Relaxed structures: InSc3N4

In strained InSc3N4, one Sc atom in 12 (site 3 of 3) was replaced by Mg, Mn or Hg. All runs used one cell of 32 atoms, in which the atoms and the lattice normal to the strained plane relaxed.

InSc3N4 (Pmm2), under +2% of biaxial strain in the (001) plane ({10-10} on the underlying hexagonal axes), relaxed in PBE:
{"group": "Pmm2", "cell": {"a": 3.819, "b": 4.669, "c": 6.351}, "sites": [["In", "1d", 0.5, 0.5, 0.1669], ["N", "1a", 0, 0, 0.6708], ["N", "1b", 0, 0.5, 0.3413], ["N", "1c", 0.5, 0, 0.1691], ["N", "1d", 0.5, 0.5, 0.8192], ["Sc", "1a", 0, 0, 0.3318], ["Sc", "1b", 0, 0.5, 0.6705], ["Sc", "1c", 0.5, 0, 0.8303]]}

InSc3N4 (Pmm2), under +2% of biaxial strain in the (001) plane ({10-10} on the underlying hexagonal axes), relaxed in r2SCAN:
{"group": "Pmm2", "cell": {"a": 3.819, "b": 4.669, "c": 6.28}, "sites": [["In", "1d", 0.5, 0.5, 0.1683], ["N", "1a", 0, 0, 0.6713], ["N", "1b", 0, 0.5, 0.3389], ["N", "1c", 0.5, 0, 0.17], ["N", "1d", 0.5, 0.5, 0.8198], ["Sc", "1a", 0, 0, 0.3307], ["Sc", "1b", 0, 0.5, 0.6711], ["Sc", "1c", 0.5, 0, 0.8298]]}

Mg substituting for Sc (site 3 of 3) in InSc3N4 (Pmm2), under +2% of biaxial strain in the (001) plane ({10-10} on the underlying hexagonal axes), 1 in 12, relaxed in PBE:
{"group": "Fmm2", "cell": {"a": 9.338, "b": 15.274, "c": 12.666}, "sites": [["In", "8c", 0, 0.1239, 0.3861], ["In", "8c", 0, 0.1243, 0.8857], ["Mg", "4a", 0, 0, 0.6318], ["N", "4a", 0, 0, 0.2992], ["N", "4a", 0, 0, 0.7982], ["N", "8b", 0.25, 0.25, 0.1343], ["N", "8c", 0, 0.1259, 0.0587], ["N", "8c", 0, 0.1262, 0.5592], ["N", "8c", 0, 0.2499, 0.2992], ["N", "8d", 0.242, 0, 0.1326], ["N", "16e", 0.25, 0.1247, 0.8838], ["Sc", "4a", 0, 0, 0.1331], ["Sc", "8b", 0.25, 0.25, 0.3032], ["Sc", "8c", 0, 0.2497, 0.1329], ["Sc", "8d", 0.2453, 0, 0.8], ["Sc", "16e", 0.2466, 0.1237, 0.5548]]}

Mg substituting for Sc (site 3 of 3) in InSc3N4 (Pmm2), under +2% of biaxial strain in the (001) plane ({10-10} on the underlying hexagonal axes), 1 in 12, relaxed in r2SCAN:
{"group": "Fmm2", "cell": {"a": 9.338, "b": 15.274, "c": 12.523}, "sites": [["In", "8c", 0, 0.1239, 0.3855], ["In", "8c", 0, 0.1242, 0.8849], ["Mg", "4a", 0, 0, 0.6316], ["N", "4a", 0, 0, 0.3003], ["N", "4a", 0, 0, 0.7991], ["N", "8b", 0.25, 0.25, 0.1339], ["N", "8c", 0, 0.1259, 0.0584], ["N", "8c", 0, 0.1259, 0.5591], ["N", "8c", 0, 0.2498, 0.3004], ["N", "8d", 0.2421, 0, 0.1323], ["N", "16e", 0.25, 0.1247, 0.8833], ["Sc", "4a", 0, 0, 0.1327], ["Sc", "8b", 0.25, 0.25, 0.3037], ["Sc", "8c", 0, 0.2498, 0.1326], ["Sc", "8d", 0.2453, 0, 0.8005], ["Sc", "16e", 0.2465, 0.1236, 0.5551]]}

Mn substituting for Sc (site 3 of 3) in InSc3N4 (Pmm2), under +2% of biaxial strain in the (001) plane ({10-10} on the underlying hexagonal axes), 1 in 12, spin-polarized, relaxed in PBE:
{"group": "Fmm2", "cell": {"a": 9.338, "b": 15.274, "c": 12.617}, "sites": [["In", "8c", 0, 0.1226, 0.3838], ["In", "8c", 0, 0.1258, 0.8866], ["Mn", "4a", 0, 0, 0.6302], ["N", "4a", 0, 0, 0.2954], ["N", "4a", 0, 0, 0.7958], ["N", "8b", 0.25, 0.25, 0.1335], ["N", "8c", 0, 0.1236, 0.0607], ["N", "8c", 0, 0.1238, 0.5614], ["N", "8c", 0, 0.2492, 0.2992], ["N", "8d", 0.2345, 0, 0.6321], ["N", "16e", 0.2498, 0.1245, 0.884], ["Sc", "4a", 0, 0, 0.1328], ["Sc", "8b", 0.25, 0.25, 0.3037], ["Sc", "8c", 0, 0.2486, 0.1341], ["Sc", "8d", 0.239, 0, 0.8015], ["Sc", "16e", 0.2423, 0.1244, 0.5542]]}

Mn substituting for Sc (site 3 of 3) in InSc3N4 (Pmm2), under +2% of biaxial strain in the (001) plane ({10-10} on the underlying hexagonal axes), 1 in 12, spin-polarized, relaxed in r2SCAN:
{"group": "Fmm2", "cell": {"a": 9.338, "b": 15.274, "c": 12.483}, "sites": [["In", "8c", 0, 0.1228, 0.3832], ["In", "8c", 0, 0.1257, 0.8857], ["Mn", "4a", 0, 0, 0.63], ["N", "4a", 0, 0, 0.2965], ["N", "4a", 0, 0, 0.7981], ["N", "8b", 0.25, 0.25, 0.1332], ["N", "8c", 0, 0.1235, 0.0603], ["N", "8c", 0, 0.1243, 0.5607], ["N", "8c", 0, 0.2493, 0.3004], ["N", "8d", 0.2346, 0, 0.6318], ["N", "16e", 0.2499, 0.1246, 0.8836], ["Sc", "4a", 0, 0, 0.1326], ["Sc", "8b", 0.25, 0.25, 0.3042], ["Sc", "8c", 0, 0.2486, 0.1337], ["Sc", "8d", 0.2395, 0, 0.8023], ["Sc", "16e", 0.2426, 0.1246, 0.5543]]}

Hg substituting for Sc (site 3 of 3) in InSc3N4 (Pmm2), under +2% of biaxial strain in the (001) plane ({10-10} on the underlying hexagonal axes), 1 in 12, spin-polarized, relaxed in PBE:
{"group": "Fmm2", "cell": {"a": 9.338, "b": 15.274, "c": 12.814}, "sites": [["Hg", "4a", 0, 0, 0.629], ["In", "8c", 0, 0.1242, 0.3818], ["In", "8c", 0, 0.1273, 0.8888], ["N", "4a", 0, 0, 0.2986], ["N", "4a", 0, 0, 0.8101], ["N", "8b", 0.25, 0.25, 0.1351], ["N", "8c", 0, 0.1256, 0.0593], ["N", "8c", 0, 0.135, 0.5518], ["N", "8c", 0, 0.25, 0.7985], ["N", "8d", 0.2345, 0, 0.1336], ["N", "16e", 0.2496, 0.125, 0.8845], ["Sc", "4a", 0, 0, 0.1339], ["Sc", "8b", 0.25, 0.25, 0.3027], ["Sc", "8c", 0, 0.2475, 0.1346], ["Sc", "8d", 0.243, 0, 0.802], ["Sc", "16e", 0.2457, 0.1252, 0.5535]]}

Hg substituting for Sc (site 3 of 3) in InSc3N4 (Pmm2), under +2% of biaxial strain in the (001) plane ({10-10} on the underlying hexagonal axes), 1 in 12, spin-polarized, relaxed in r2SCAN:
{"group": "Fmm2", "cell": {"a": 9.338, "b": 15.274, "c": 12.662}, "sites": [["Hg", "4a", 0, 0, 0.6275], ["In", "8c", 0, 0.1242, 0.3813], ["In", "8c", 0, 0.127, 0.8879], ["N", "4a", 0, 0, 0.2998], ["N", "4a", 0, 0, 0.8105], ["N", "8b", 0.25, 0.25, 0.1349], ["N", "8c", 0, 0.1256, 0.0591], ["N", "8c", 0, 0.1345, 0.5521], ["N", "8c", 0, 0.25, 0.2999], ["N", "8d", 0.2348, 0, 0.1332], ["N", "16e", 0.2496, 0.1249, 0.884], ["Sc", "4a", 0, 0, 0.1335], ["Sc", "8b", 0.25, 0.25, 0.3033], ["Sc", "8c", 0, 0.2475, 0.1344], ["Sc", "8d", 0.2429, 0, 0.8025], ["Sc", "16e", 0.2459, 0.1253, 0.5538]]}
